Relaxed structures: AgCuAl2Se4

In AgCuAl2Se4, a fraction x of the Al atoms was replaced by Ga. Every composition used one cell of 8 atoms with 2 of these sites, and the atoms and the lattice relaxed.

AgCuAl2Se4 (Amm2), relaxed in PBEsol (our DFT code):
{"group": "Amm2", "cell": {"a": 3.93, "b": 7.926, "c": 11.624}, "sites": [["Ag", "2a", 0, 0, 0.0097], ["Al", "4e", 0.5, 0.2482, 0.7497], ["Cu", "2a", 0, 0, 0.4929], ["Se", "2b", 0.5, 0, 0.3736], ["Se", "2b", 0.5, 0, 0.8672], ["Se", "4d", 0, 0.2323, 0.6286]]}

AgCuAl2Se4 (Amm2), relaxed in revTPSS (VASP):
{"group": "Amm2", "cell": {"a": 3.928, "b": 7.928, "c": 11.831}, "sites": [["Ag", "2a", 0, 0, 0.01], ["Al", "4e", 0.5, 0.2478, 0.7498], ["Cu", "2a", 0, 0, 0.4926], ["Se", "2b", 0.5, 0, 0.3708], ["Se", "2b", 0.5, 0, 0.8655], ["Se", "4d", 0, 0.2322, 0.6308]]}

AgCuAl2Se4 (Amm2), relaxed in B1WC (VASP):
{"group": "Amm2", "cell": {"a": 3.915, "b": 7.881, "c": 11.686}, "sites": [["Ag", "2a", 0, 0, 0.0083], ["Al", "4e", 0.5, 0.2486, 0.7498], ["Cu", "2a", 0, 0, 0.4935], ["Se", "2b", 0.5, 0, 0.3718], ["Se", "2b", 0.5, 0, 0.8656], ["Se", "4d", 0, 0.2337, 0.6306]]}

AgCuAl2Se4 (Amm2), relaxed in PBEsol+D3(BJ) (SIESTA):
{"group": "Amm2", "cell": {"a": 3.909, "b": 7.885, "c": 11.675}, "sites": [["Ag", "2a", 0, 0, 0.0103], ["Al", "4e", 0.5, 0.2481, 0.7498], ["Cu", "2a", 0, 0, 0.4922], ["Se", "2b", 0.5, 0, 0.3716], ["Se", "2b", 0.5, 0, 0.8672], ["Se", "4d", 0, 0.2314, 0.6295]]}

AgCuAlGaSe4 (Pm), relaxed in PBEsol (our DFT code):
{"group": "Pm", "cell": {"a": 7.044, "b": 3.941, "c": 7.045, "beta": 111.38}, "sites": [["Ag", "1a", 0.0113, 0, 0.9924], ["Al", "1b", 0.5017, 0.5, 0.0006], ["Cu", "1a", 0.4934, 0, 0.5075], ["Ga", "1b", 0.9959, 0.5, 0.4983], ["Se", "1a", 0.3975, 0, 0.1383], ["Se", "1a", 0.8581, 0, 0.6079], ["Se", "1b", 0.3751, 0.5, 0.625], ["Se", "1b", 0.8671, 0.5, 0.1301]]}

AgCuAlGaSe4 (Pm), relaxed in revTPSS (VASP):
{"group": "Pm", "cell": {"a": 7.129, "b": 3.939, "c": 7.139, "beta": 112.28}, "sites": [["Ag", "1a", 0.0072, 0, 0.9865], ["Al", "1b", 0.9994, 0.5, 0.4983], ["Cu", "1a", 0.491, 0, 0.5065], ["Ga", "1b", 0.503, 0.5, 0.0053], ["Se", "1a", 0.3942, 0, 0.1405], ["Se", "1a", 0.8633, 0, 0.5994], ["Se", "1b", 0.3725, 0.5, 0.6282], ["Se", "1b", 0.8694, 0.5, 0.1354]]}

AgCuAlGaSe4 (Pm), relaxed in B1WC (VASP):
{"group": "Pm", "cell": {"a": 7.053, "b": 3.919, "c": 7.059, "beta": 112.08}, "sites": [["Ag", "1a", 0.0108, 0, 0.9939], ["Al", "1b", 0.5008, 0.5, 0.0001], ["Cu", "1a", 0.4938, 0, 0.5072], ["Ga", "1b", 0.9961, 0.5, 0.4979], ["Se", "1a", 0.3987, 0, 0.1356], ["Se", "1a", 0.862, 0, 0.6068], ["Se", "1b", 0.3725, 0.5, 0.6268], ["Se", "1b", 0.8653, 0.5, 0.1316]]}

AgCuAlGaSe4 (Pm), relaxed in HSE06 (VASP):
{"group": "Pm", "cell": {"a": 7.192, "b": 3.945, "c": 7.193, "beta": 113.11}, "sites": [["Ag", "1a", 0.0096, 0, 0.9961], ["Al", "1b", 0.5008, 0.5, 0.9998], ["Cu", "1a", 0.4949, 0, 0.5062], ["Ga", "1b", 0.9965, 0.5, 0.4983], ["Se", "1a", 0.3993, 0, 0.1305], ["Se", "1a", 0.866, 0, 0.6061], ["Se", "1b", 0.3706, 0.5, 0.6296], ["Se", "1b", 0.8623, 0.5, 0.1334]]}

AgCuAlGaSe4 (Pm), relaxed in PBEsol+D3(BJ) (SIESTA):
{"group": "Pm", "cell": {"a": 7.046, "b": 3.922, "c": 7.062, "beta": 111.81}, "sites": [["Ag", "1a", 0.0046, 0, 0.9842], ["Al", "1b", 0.0009, 0.5, 0.4987], ["Cu", "1a", 0.4927, 0, 0.5082], ["Ga", "1b", 0.5026, 0.5, 0.0059], ["Se", "1a", 0.3915, 0, 0.1421], ["Se", "1a", 0.8616, 0, 0.5987], ["Se", "1b", 0.3745, 0.5, 0.6282], ["Se", "1b", 0.8715, 0.5, 0.1339]]}

AgCuGa2Se4 (Amm2), relaxed in PBEsol (our DFT code):
{"group": "Amm2", "cell": {"a": 3.949, "b": 7.969, "c": 11.641}, "sites": [["Ag", "2a", 0, 0, 0.0094], ["Cu", "2a", 0, 0, 0.4933], ["Ga", "4e", 0.5, 0.248, 0.7497], ["Se", "2b", 0.5, 0, 0.3764], ["Se", "2b", 0.5, 0, 0.8695], ["Se", "4d", 0, 0.2328, 0.626]]}

AgCuGa2Se4 (Amm2), relaxed in revTPSS (VASP):
{"group": "Amm2", "cell": {"a": 3.951, "b": 7.987, "c": 11.847}, "sites": [["Ag", "2a", 0, 0, 0.0108], ["Cu", "2a", 0, 0, 0.4922], ["Ga", "4e", 0.5, 0.2468, 0.7497], ["Se", "2b", 0.5, 0, 0.3734], ["Se", "2b", 0.5, 0, 0.8684], ["Se", "4d", 0, 0.2318, 0.6278]]}

AgCuGa2Se4 (Amm2), relaxed in B1WC (VASP):
{"group": "Amm2", "cell": {"a": 3.926, "b": 7.902, "c": 11.725}, "sites": [["Ag", "2a", 0, 0, 0.0084], ["Cu", "2a", 0, 0, 0.4934], ["Ga", "4e", 0.5, 0.2481, 0.7498], ["Se", "2b", 0.5, 0, 0.3738], ["Se", "2b", 0.5, 0, 0.8678], ["Se", "4d", 0, 0.2339, 0.6285]]}

AgCuGa2Se4 (Amm2), relaxed in HSE06 (VASP):
{"group": "Amm2", "cell": {"a": 3.956, "b": 7.954, "c": 12.009}, "sites": [["Ag", "2a", 0, 0, 0.007], ["Cu", "2a", 0, 0, 0.4944], ["Ga", "4e", 0.5, 0.2483, 0.7498], ["Se", "2b", 0.5, 0, 0.3718], ["Se", "2b", 0.5, 0, 0.8657], ["Se", "4d", 0, 0.2355, 0.6308]]}

AgCuGa2Se4 (Amm2), relaxed in PBEsol+D3(BJ) (SIESTA):
{"group": "Amm2", "cell": {"a": 3.934, "b": 7.948, "c": 11.684}, "sites": [["Ag", "2a", 0, 0, 0.0105], ["Cu", "2a", 0, 0, 0.4925], ["Ga", "4e", 0.5, 0.2477, 0.7498], ["Se", "2b", 0.5, 0, 0.3746], ["Se", "2b", 0.5, 0, 0.87], ["Se", "4d", 0, 0.2317, 0.6264]]}
